Relaxed structures: IrRhNiAl3

Films of IrRhNiAl3 with (110) faces were cut to different thicknesses. Each has the bulk's composition, and bare surfaces. The in-plane lattice was held at the bulk's, and all atoms relaxed.

The (110) surface of IrRhNiAl3 (P4mm), 4.2 Å film, relaxed in PBE (VASP):
12
Lattice="8.8901 0 0 0 4.2126 0 0 0 15.1063" pbc="T T F"
Al 4.45 0 6.431
Al 1.499 0 6.504
Al 7.378 0 6.469
Rh 0.039 2.106 6.528
Ir 5.865 2.106 6.519
Ni 2.996 2.106 6.63
Ni 2.996 0 8.476
Rh 0.039 0 8.579
Ir 5.865 0 8.587
Al 1.499 2.106 8.602
Al 7.378 2.106 8.637
Al 4.45 2.106 8.675

The (110) surface of IrRhNiAl3 (P4mm), 6.3 Å film, relaxed in PBE (VASP):
18
Lattice="8.8901 0 0 0 4.2126 0 0 0 17.2126" pbc="T T F"
Al 4.419 0 6.376
Al 7.368 0 6.392
Al 1.543 0 6.461
Rh 0.053 2.106 6.563
Ni 2.976 2.106 6.642
Ir 5.867 2.106 6.565
Rh 0.036 0 8.606
Ni 2.983 0 8.606
Ir 5.875 0 8.606
Al 1.518 2.106 8.606
Al 4.404 2.106 8.606
Al 7.409 2.106 8.606
Rh 0.053 2.106 10.649
Ni 2.976 2.106 10.571
Ir 5.867 2.106 10.648
Al 1.543 0 10.752
Al 4.419 0 10.836
Al 7.368 0 10.821

The (110) surface of IrRhNiAl3 (P4mm), 8.4 Å film, relaxed in PBE (VASP):
24
Lattice="8.8901 0 0 0 4.2126 0 0 0 19.3188" pbc="T T F"
Al 1.538 0 6.433
Al 4.422 0 6.382
Al 7.368 0 6.36
Rh 0.061 2.106 6.55
Ni 2.977 2.106 6.602
Ir 5.862 2.106 6.566
Rh 0.048 0 8.632
Ni 2.962 0 8.65
Al 1.526 2.106 8.579
Al 4.384 2.106 8.586
Al 7.421 2.106 8.564
Ir 5.882 0 8.651
Al 1.526 0 10.739
Al 4.384 0 10.732
Rh 0.048 2.106 10.687
Ni 2.962 2.106 10.669
Ir 5.882 2.106 10.668
Al 7.421 0 10.754
Ni 2.977 0 12.717
Rh 0.061 0 12.769
Ir 5.862 0 12.753
Al 1.538 2.106 12.886
Al 4.422 2.106 12.937
Al 7.368 2.106 12.959
